Relaxed structures: FePtNi2

In FePtNi2, every Pt atom was replaced by Mn or Co. Each began in the structure of FePtNi2, and the atoms and the lattice relaxed within its symmetry.

FePtNi2 (Pmm2), spin-polarized, relaxed in PBEsol (GPAW):
{"group": "Pmm2", "cell": {"a": 3.683, "b": 3.691, "c": 10.632}, "sites": [["Fe", "1a", 0, 0, 0.3265], ["Fe", "1a", 0, 0, 0.6838], ["Fe", "1a", 0, 0, 0.9898], ["Ni", "1b", 0, 0.5, 0.8364], ["Ni", "1c", 0.5, 0, 0.1587], ["Ni", "1c", 0.5, 0, 0.8365], ["Ni", "1d", 0.5, 0.5, 0.3281], ["Ni", "1d", 0.5, 0.5, 0.6806], ["Ni", "1d", 0.5, 0.5, 0.9913], ["Pt", "1b", 0, 0.5, 0.1588], ["Pt", "1b", 0, 0.5, 0.5046], ["Pt", "1c", 0.5, 0, 0.505]]}

FeCoNi2 (Pmm2), spin-polarized, relaxed in PBEsol (GPAW):
{"group": "Pmm2", "cell": {"a": 3.483, "b": 3.511, "c": 10.466}, "sites": [["Co", "1b", 0, 0.5, 0.5001], ["Co", "1c", 0.5, 0, 0.4997], ["Co", "1c", 0.5, 0, 0.834], ["Fe", "1a", 0, 0, 0.3356], ["Fe", "1a", 0, 0, 0.6659], ["Fe", "1a", 0, 0, 0.9984], ["Ni", "1b", 0, 0.5, 0.1658], ["Ni", "1b", 0, 0.5, 0.834], ["Ni", "1c", 0.5, 0, 0.1664], ["Ni", "1d", 0.5, 0.5, 0.332], ["Ni", "1d", 0.5, 0.5, 0.6683], ["Ni", "1d", 0.5, 0.5, 0.9998]]}
